Relaxed structures: InAlAsSb

One point defect at a time was put into InAlAsSb: In vacancy; Al-on-Sb antisite. The perfect cell has 28 atoms. Its lattice was held, and the atoms relaxed.

A neutral In vacancy in InAlAsSb (R3m), 28-atom cell, spin-polarized, relaxed in PBE (VASP):
{"group": "R3", "cell": {"a": 11.63, "c": 21.408}, "sites": [["Al", "3a", 0, 0, 0.1377], ["Al", "9b", 0.0466, 0.236, 0.8006], ["Al", "9b", 0.1407, 0.714, 0.1386], ["As", "3a", 0, 0, 0.0224], ["As", "9b", 0.0424, 0.216, 0.6857], ["As", "9b", 0.1425, 0.7136, 0.0224], ["In", "9b", 0.0484, 0.2461, 0.3163], ["In", "9b", 0.1444, 0.7233, 0.6502], ["Sb", "3a", 0, 0, 0.5129], ["Sb", "9b", 0.0456, 0.2378, 0.181], ["Sb", "9b", 0.1439, 0.713, 0.515]]}

A neutral Al-on-Sb antisite in InAlAsSb (R3m), 28-atom cell, spin-polarized, relaxed in PBE (VASP):
{"group": "R3", "cell": {"a": 11.63, "c": 21.408}, "sites": [["Al", "3a", 0, 0, 0.1384], ["Al", "3a", 0, 0, 0.514], ["Al", "9b", 0.0491, 0.2398, 0.8051], ["Al", "9b", 0.1481, 0.712, 0.137], ["As", "3a", 0, 0, 0.0228], ["As", "9b", 0.047, 0.2347, 0.6899], ["As", "9b", 0.1422, 0.7145, 0.0216], ["In", "3a", 0, 0, 0.6391], ["In", "9b", 0.0478, 0.2399, 0.3152], ["In", "9b", 0.1446, 0.7179, 0.6481], ["Sb", "9b", 0.051, 0.241, 0.181], ["Sb", "9b", 0.1433, 0.7167, 0.5139]]}
